MnNi4 (Immm)

This crystal was built from FeNi4 (Immm) by replacing Fe by Mn.

Structure relaxed by r2SCAN in a DFT program. Relaxed separately: the hybrid HSE06 and PBEsol.

Computing times, on virtual CPUs of a shared AMD EPYC server
Method | k-points | One run
r2SCAN | 15×15×15 | 2.5 min on 2 CPUs
PBEsol | 15×15×15 | 1.8 min on 2 CPUs
HSE06 | 12×12×12 | 62 s on 16 CPUs
PBEsol+DMFT (w2dynamics) | 14×14×14 | not given
One run is the wall time to compute the 5-atom cell from scratch, at fixed geometry with those k-points, plus any analysis of its bands, orbitals and charges, which differs between methods. DMFT's k-points and times are for primitive cells, which can have fewer atoms, and one run covers its bands and all the iterations of its loop.

r2SCAN tends to overstate a metal's moments. The formation energy's elemental references include antiferromagnetic fcc Mn. HSE06 tends to make a metal's bands too wide and its moments too large, so a GGA is often nearer to measurement. The density of states is a broadened average over interpolated bands, and can be 20% or more from the value at the Fermi level itself. Bulk MnNi4 was computed with parallel spins. At its relaxed geometry under PBEsol, the lower of two antiparallel starts ends within 15 meV per magnetic atom, so the true order is left open. That test may not hold for r2SCAN, which finds much larger moments.

The crystal is orthorhombic (Immm). Its primitive cell in POSCAR format:
MnNi4
1.0
0 0 -2.5745
0 -3.4172 0
-6.3484 1.7086 1.2872
Mn Ni
1 4
Direct
0 0 0
0.7975 0.7975 0.5949
0.2025 0.2025 0.4051
0.6052 0.6052 0.2105
0.3948 0.3948 0.7895

Formation energy (eV/atom): r2SCAN gives −0.094, HSE06 gives −0.175, PBEsol gives 0.004
Spin moment per atom (μB): r2SCAN gives 1.31, HSE06 gives 1.41, PBEsol gives 0.96
Volume per atom (Å³): r2SCAN gives 11.17, HSE06 gives 11.85, PBEsol gives 10.63
Bulk modulus (GPa): PBEsol gives 163
Density of states at E_F (states/eV per atom): r2SCAN gives 0.73, HSE06 gives 0.24, PBEsol gives 1.61
Shear modulus (GPa): PBEsol gives 95

It has no band gap in r2SCAN, and the states at the Fermi level are mainly Ni d. It has none in HSE06 either. Dynamical mean-field theory (PBEsol+DMFT in w2dynamics; U = 6 eV and J = 0.76 eV on Mn d; U = 8.5 eV and J = 0.93 eV on Ni d) describes the paramagnet at 600 K. Such results depend on U and J. The paramagnet is a metal whose carriers scatter off the localised d electrons of Mn, so no mass enhancement is given. It has unscreened d moments of up to 3.5 μB.

A sample of this composition has been made, with a cell that fits Fm-3m (Pal, 2014).

At 0 K, r2SCAN finds no imaginary vibration at the zone centre.